Relaxed structures: Sn

The amount of Al in Sn was varied, by putting it in place of one Sn atom in cells of 32, 16 and 8 atoms. In each cell the atoms and the lattice relaxed.

Al substituting for Sn in Sn (I41/amd), 3.12% Al, relaxed in PBE (VASP):
{"group": "I-4m2", "cell": {"a": 11.827, "c": 12.851}, "sites": [["Al", "2c", 0, 0.5, 0.25], ["Sn", "2a", 0, 0, 0], ["Sn", "2b", 0, 0, 0.5], ["Sn", "2d", 0, 0.5, 0.75], ["Sn", "4e", 0, 0, 0.2455], ["Sn", "4f", 0, 0.5, 0.009], ["Sn", "8i", 0, 0.2488, 0.4365], ["Sn", "8i", 0, 0.2493, 0.6879], ["Sn", "8i", 0, 0.2504, 0.9392], ["Sn", "8i", 0, 0.2625, 0.1915], ["Sn", "16j", 0.249, 0.2491, 0.875]]}

Al substituting for Sn in Sn (I41/amd), 6.25% Al, relaxed in PBE (VASP):
{"group": "I-42m", "cell": {"a": 8.328, "c": 12.823}, "sites": [["Al", "2b", 0, 0, 0.5], ["Sn", "2a", 0, 0, 0], ["Sn", "4e", 0, 0, 0.2584], ["Sn", "8h", 0, 0.5, 0.1251], ["Sn", "8i", 0.2383, 0.2383, 0.4424], ["Sn", "8i", 0.2481, 0.2481, 0.189]]}

Al substituting for Sn in Sn (I41/amd), 12.5% Al, relaxed in PBE (VASP):
{"group": "I-42m", "cell": {"a": 8.287, "c": 6.327}, "sites": [["Al", "2a", 0, 0, 0], ["Sn", "2b", 0, 0, 0.5], ["Sn", "4d", 0, 0.5, 0.25], ["Sn", "8i", 0.2366, 0.2366, 0.8845]]}
